Relaxed structures: PbCdSTe

Biaxial strain was applied to PbCdSTe in the (0001) plane. Positive strain is tensile. Indices refer to the conventional cell of the ordered crystal (R3m). The atoms and the rest of the lattice relaxed, so that the only stress is the imposed one.

PbCdSTe (R3m), unstable to distortion according to a learned potential, relaxed in HSE06 (VASP):
{"group": "R3m", "cell": {"a": 4.251, "c": 41.524}, "sites": [["Cd", "3a", 0, 0, 0.4963], ["Cd", "3a", 0, 0, 0.7447], ["Pb", "3a", 0, 0, 0.0029], ["Pb", "3a", 0, 0, 0.2545], ["S", "3a", 0, 0, 0.3785], ["S", "3a", 0, 0, 0.6294], ["Te", "3a", 0, 0, 0.1214], ["Te", "3a", 0, 0, 0.8722]]}

PbCdSTe (R3m), unstable to distortion according to a learned potential, relaxed in PBEsol (Quantum ESPRESSO):
{"group": "R3m", "cell": {"a": 4.212, "c": 40.892}, "sites": [["Cd", "3a", 0, 0, 0.4963], ["Cd", "3a", 0, 0, 0.7446], ["Pb", "3a", 0, 0, 0.0033], ["Pb", "3a", 0, 0, 0.2548], ["S", "3a", 0, 0, 0.3785], ["S", "3a", 0, 0, 0.6295], ["Te", "3a", 0, 0, 0.1211], ["Te", "3a", 0, 0, 0.872]]}

PbCdSTe (R3m), unstable to distortion according to a learned potential, relaxed in r2SCAN (VASP):
{"group": "R3m", "cell": {"a": 4.261, "c": 41.561}, "sites": [["Cd", "3a", 0, 0, 0.4963], ["Cd", "3a", 0, 0, 0.7448], ["Pb", "3a", 0, 0, 0.0031], ["Pb", "3a", 0, 0, 0.2546], ["S", "3a", 0, 0, 0.3784], ["S", "3a", 0, 0, 0.6295], ["Te", "3a", 0, 0, 0.1212], ["Te", "3a", 0, 0, 0.8721]]}

PbCdSTe (R3m), -3% biaxial strain in the (0001) plane, relaxed in HSE06 (VASP):
{"group": "R3m", "cell": {"a": 4.124, "c": 42.76}, "sites": [["Cd", "3a", 0, 0, 0.2554], ["Cd", "3a", 0, 0, 0.504], ["Pb", "3a", 0, 0, 0.7459], ["Pb", "3a", 0, 0, 0.9972], ["S", "3a", 0, 0, 0.3704], ["S", "3a", 0, 0, 0.6211], ["Te", "3a", 0, 0, 0.1277], ["Te", "3a", 0, 0, 0.8783]]}

PbCdSTe (R3m), -3% biaxial strain in the (0001) plane, relaxed in PBEsol (Quantum ESPRESSO):
{"group": "R3m", "cell": {"a": 4.086, "c": 42.27}, "sites": [["Cd", "3a", 0, 0, 0.4962], ["Cd", "3a", 0, 0, 0.7445], ["Pb", "3a", 0, 0, 0.0031], ["Pb", "3a", 0, 0, 0.2545], ["S", "3a", 0, 0, 0.3788], ["S", "3a", 0, 0, 0.6296], ["Te", "3a", 0, 0, 0.1214], ["Te", "3a", 0, 0, 0.872]]}

PbCdSTe (R3m), -3% biaxial strain in the (0001) plane, relaxed in r2SCAN (VASP):
{"group": "R3m", "cell": {"a": 4.134, "c": 42.815}, "sites": [["Cd", "3a", 0, 0, 0.496], ["Cd", "3a", 0, 0, 0.7448], ["Pb", "3a", 0, 0, 0.003], ["Pb", "3a", 0, 0, 0.2542], ["S", "3a", 0, 0, 0.3789], ["S", "3a", 0, 0, 0.6296], ["Te", "3a", 0, 0, 0.1215], ["Te", "3a", 0, 0, 0.872]]}

PbCdSTe (R3m), -1.5% biaxial strain in the (0001) plane, relaxed in HSE06 (VASP):
{"group": "R3m", "cell": {"a": 4.188, "c": 42.146}, "sites": [["Cd", "3a", 0, 0, 0.2554], ["Cd", "3a", 0, 0, 0.5039], ["Pb", "3a", 0, 0, 0.7457], ["Pb", "3a", 0, 0, 0.9971], ["S", "3a", 0, 0, 0.3704], ["S", "3a", 0, 0, 0.6213], ["Te", "3a", 0, 0, 0.1277], ["Te", "3a", 0, 0, 0.8784]]}

PbCdSTe (R3m), -1.5% biaxial strain in the (0001) plane, relaxed in PBEsol (Quantum ESPRESSO):
{"group": "R3m", "cell": {"a": 4.149, "c": 41.558}, "sites": [["Cd", "3a", 0, 0, 0.4962], ["Cd", "3a", 0, 0, 0.7446], ["Pb", "3a", 0, 0, 0.0032], ["Pb", "3a", 0, 0, 0.2546], ["S", "3a", 0, 0, 0.3787], ["S", "3a", 0, 0, 0.6295], ["Te", "3a", 0, 0, 0.1213], ["Te", "3a", 0, 0, 0.8719]]}

PbCdSTe (R3m), -1.5% biaxial strain in the (0001) plane, relaxed in r2SCAN (VASP):
{"group": "R3m", "cell": {"a": 4.197, "c": 42.184}, "sites": [["Cd", "3a", 0, 0, 0.4961], ["Cd", "3a", 0, 0, 0.7448], ["Pb", "3a", 0, 0, 0.003], ["Pb", "3a", 0, 0, 0.2544], ["S", "3a", 0, 0, 0.3787], ["S", "3a", 0, 0, 0.6296], ["Te", "3a", 0, 0, 0.1214], ["Te", "3a", 0, 0, 0.8721]]}

PbCdSTe (R3m), +1.5% biaxial strain in the (0001) plane, relaxed in HSE06 (VASP):
{"group": "R3m", "cell": {"a": 4.315, "c": 40.887}, "sites": [["Cd", "3a", 0, 0, 0.2551], ["Cd", "3a", 0, 0, 0.5034], ["Pb", "3a", 0, 0, 0.7452], ["Pb", "3a", 0, 0, 0.9969], ["S", "3a", 0, 0, 0.3708], ["S", "3a", 0, 0, 0.6219], ["Te", "3a", 0, 0, 0.1279], ["Te", "3a", 0, 0, 0.8788]]}

PbCdSTe (R3m), +1.5% biaxial strain in the (0001) plane, relaxed in PBEsol (Quantum ESPRESSO):
{"group": "R3m", "cell": {"a": 4.275, "c": 40.216}, "sites": [["Cd", "3a", 0, 0, 0.2554], ["Cd", "3a", 0, 0, 0.5035], ["Pb", "3a", 0, 0, 0.7449], ["Pb", "3a", 0, 0, 0.9966], ["S", "3a", 0, 0, 0.3706], ["S", "3a", 0, 0, 0.6218], ["Te", "3a", 0, 0, 0.128], ["Te", "3a", 0, 0, 0.8791]]}

PbCdSTe (R3m), +1.5% biaxial strain in the (0001) plane, relaxed in r2SCAN (VASP):
{"group": "R3m", "cell": {"a": 4.325, "c": 40.925}, "sites": [["Cd", "3a", 0, 0, 0.4966], ["Cd", "3a", 0, 0, 0.7449], ["Pb", "3a", 0, 0, 0.0032], ["Pb", "3a", 0, 0, 0.255], ["S", "3a", 0, 0, 0.378], ["S", "3a", 0, 0, 0.6293], ["Te", "3a", 0, 0, 0.121], ["Te", "3a", 0, 0, 0.872]]}

PbCdSTe (R3m), +3% biaxial strain in the (0001) plane, relaxed in HSE06 (VASP):
{"group": "R3m", "cell": {"a": 4.379, "c": 40.259}, "sites": [["Cd", "3a", 0, 0, 0.2548], ["Cd", "3a", 0, 0, 0.5029], ["Pb", "3a", 0, 0, 0.7448], ["Pb", "3a", 0, 0, 0.9966], ["S", "3a", 0, 0, 0.3712], ["S", "3a", 0, 0, 0.6225], ["Te", "3a", 0, 0, 0.1281], ["Te", "3a", 0, 0, 0.8792]]}

PbCdSTe (R3m), +3% biaxial strain in the (0001) plane, relaxed in PBEsol (Quantum ESPRESSO):
{"group": "R3m", "cell": {"a": 4.338, "c": 39.538}, "sites": [["Cd", "3a", 0, 0, 0.4967], ["Cd", "3a", 0, 0, 0.7446], ["Pb", "3a", 0, 0, 0.0035], ["Pb", "3a", 0, 0, 0.2554], ["S", "3a", 0, 0, 0.3779], ["S", "3a", 0, 0, 0.6293], ["Te", "3a", 0, 0, 0.1206], ["Te", "3a", 0, 0, 0.8719]]}

PbCdSTe (R3m), +3% biaxial strain in the (0001) plane, relaxed in r2SCAN (VASP):
{"group": "R3m", "cell": {"a": 4.389, "c": 40.3}, "sites": [["Cd", "3a", 0, 0, 0.255], ["Cd", "3a", 0, 0, 0.5031], ["Pb", "3a", 0, 0, 0.7447], ["Pb", "3a", 0, 0, 0.9966], ["S", "3a", 0, 0, 0.3709], ["S", "3a", 0, 0, 0.6224], ["Te", "3a", 0, 0, 0.128], ["Te", "3a", 0, 0, 0.8793]]}

PbCdSTe (R3m), +3% biaxial strain in the (0001) plane, other dimensions held, relaxed in HSE06 (VASP):
{"group": "R3m", "cell": {"a": 4.379, "c": 41.525}, "sites": [["Cd", "3a", 0, 0, 0.2545], ["Cd", "3a", 0, 0, 0.5029], ["Pb", "3a", 0, 0, 0.745], ["Pb", "3a", 0, 0, 0.9966], ["S", "3a", 0, 0, 0.3713], ["S", "3a", 0, 0, 0.6224], ["Te", "3a", 0, 0, 0.1282], ["Te", "3a", 0, 0, 0.8791]]}

PbCdSTe (R3m), +3% biaxial strain in the (0001) plane, other dimensions held, relaxed in PBEsol (Quantum ESPRESSO):
{"group": "R3m", "cell": {"a": 4.338, "c": 40.89}, "sites": [["Cd", "3a", 0, 0, 0.4966], ["Cd", "3a", 0, 0, 0.7449], ["Pb", "3a", 0, 0, 0.0034], ["Pb", "3a", 0, 0, 0.255], ["S", "3a", 0, 0, 0.3781], ["S", "3a", 0, 0, 0.6292], ["Te", "3a", 0, 0, 0.1209], ["Te", "3a", 0, 0, 0.8718]]}

PbCdSTe (R3m), +3% biaxial strain in the (0001) plane, other dimensions held, relaxed in r2SCAN (VASP):
{"group": "R3m", "cell": {"a": 4.389, "c": 41.549}, "sites": [["Cd", "3a", 0, 0, 0.2548], ["Cd", "3a", 0, 0, 0.5032], ["Pb", "3a", 0, 0, 0.745], ["Pb", "3a", 0, 0, 0.9967], ["S", "3a", 0, 0, 0.371], ["S", "3a", 0, 0, 0.6222], ["Te", "3a", 0, 0, 0.1281], ["Te", "3a", 0, 0, 0.8791]]}
